Computed properties of Na2TaBiS6 (R-3)

Na2TaBiS6 was derived from Na2TaBiO6 (R3) by replacing O by S.

We optimised the atoms and lattice with plane-wave PBEsol in VASP, keeping the symmetry. For comparison we relaxed it with the machine-learned potential MACE-MPA-0 and r2SCAN (VASP).

Computing times, on virtual CPUs of a shared AMD EPYC server
Method | k-points | One run
PBEsol (VASP) | 6×6×6 | 3.1 min on 2 CPUs
r2SCAN (VASP) | 6×6×6 | 2.4 min on 8 CPUs
sX-LDA (VASP) | 3×3×3 | 10 min on 16 CPUs
MACE-MPA-0 | n/a | under 1 s on 1 CPU
One run is the wall time to compute the 10-atom cell from scratch, at fixed geometry with those k-points, plus any analysis of its bands, orbitals and charges, which differs between methods.

A machine-learned potential finds that this structure, once disturbed, distorts and gains at least 140 meV per atom. The formation energy's elemental references include the S8 molecule. The density of states is a broadened average over interpolated bands, and can be 20% or more from the value at the Fermi level itself.

The crystal is trigonal (R-3). Its primitive cell in extended XYZ format, in Å:
10
Lattice="3.452 1.993 5.5245 -3.452 1.993 5.5245 0 -3.9861 5.5245" pbc="T T T"
S -0.823 -1.867 11.346
S -1.205 1.646 11.346
S 2.028 0.221 11.346
S 1.205 2.34 8.411
S 1.424 -2.214 8.411
S -2.629 -0.126 8.411
Na 0 0 16.132
Na 0 0 9.149
Ta 0 0 12.64
Bi 0 0 4.354

Property | Method and value
Formation energy (eV/atom) | PBEsol gives −0.571, MACE-MPA-0 gives −0.548
Volume per atom (Å³) | PBEsol gives 22.81, MACE-MPA-0 gives 23.41, r2SCAN gives 23.10
Bulk modulus (GPa) | MACE-MPA-0 gives 34
Density of states at E_F (states/eV per atom) | PBEsol gives 0.60, r2SCAN gives 0.49

It has no band gap in PBEsol, and the states at the Fermi level are mainly S p.

At 0 K, MACE-MPA-0 finds it unstable, with imaginary vibration at the zone centre (down to 64i cm⁻¹).